Trigonal GdRh3Si7 from first principles

The starting structure is that of EuRh3Ge7 (R-3c), with Eu replaced by Gd, and Ge replaced by Si.

VASP relaxed the atoms and the lattice in PBE+U, with PBE PAW potentials (Si, Rh_pv, Gd), a 520 eV cutoff, Gaussian smearing of 0.1 eV, U = 6 eV on Gd f and 4×4×4 k-points along the computed cell's own vectors. The spins are collinear and spin–orbit coupling is left out, so no moment has an orbital part. An atom's moment is the part within a sphere round it, so the atoms' moments needn't add up to the cell's. In a test, a search of spin orders like the one below ended with antiparallel spins for three in four known antiferromagnets, and with parallel ones for seven in eight ferromagnets.

Computing times, on virtual CPUs of a shared Intel Xeon server
Method | k-points | Work | Runs | Total CPU time
PBE+U (VASP) | 4×4×4 | 1 cell of 22 atoms, relaxed | 4 | 9.5 h
A total includes any relaxation, mostly from another method's geometry, and further runs for band edges, spin states, other properties or references, whose cells and meshes can differ.

The PBE+U formation energy is against the pure elements, each relaxed by the same method, and has no fitted corrections. In a test on known compounds, such values lay typically 0.05 eV per atom from measured enthalpies, and over 0.18 in one case of ten. It doesn't show whether the crystal is stable against other compounds.

The crystal is trigonal (R-3c). Its 22-atom cell in extended XYZ format, in Å:
22
Lattice="3.8224 2.2068 6.6795 -3.8224 2.2068 6.6795 0 -4.4137 6.6795" pbc="T T T"
Si 2.318 2.13 9.426
Si 0.685 -3.073 9.426
Si -3.004 0.943 9.426
Si -0.685 1.341 12.765
Si 1.504 -0.077 12.765
Si -0.819 -1.264 12.765
Si -2.318 -2.13 10.613
Si -0.685 3.073 10.613
Si 3.004 -0.943 10.613
Si 0.685 -1.341 7.273
Si -1.504 0.077 7.273
Si 0.819 1.264 7.273
Si 0 0 5.01
Si 0 0 15.029
Rh -2.604 0.096 11.689
Rh 1.385 2.207 11.689
Rh 1.218 -2.303 11.689
Rh -1.385 -2.207 8.349
Rh -1.218 2.303 8.349
Rh 2.604 -0.096 8.349
Gd 0 0 0
Gd 0 0 10.019

Spin moments in μB, in the same order of atoms:
PBE+U: 0.00 0.00 0.00 0.00 0.00 0.00 0.00 0.00 0.00 0.00 0.00 0.00 0.00 0.00 0.00 0.00 0.00 0.00 0.00 0.00 6.88 −6.88

Net spin moment of the 22-atom cell: PBE+U gives 0.00 μB
Formation energy: PBE+U gives −0.673 eV/atom
Volume: PBE+U gives 15.37 Å³ per atom

In PBE+U the state given has antiparallel spins that cancel, and no gap or one of under 0.1 eV. Its spins started with sizes of 7 μB on Gd. The crystal was first relaxed from a start with parallel spins, and one other pattern of signs was then tried at that geometry. That lay 1 meV per atom of Gd below the first state, so it was relaxed in its turn and is the one given. The first had parallel spins, with a net moment of 14.02 μB for this cell. So small a difference leaves the true order open. The relaxation kept the symmetry of the atoms and their starting spins. Any distortions of under 0.02 Å were then averaged out.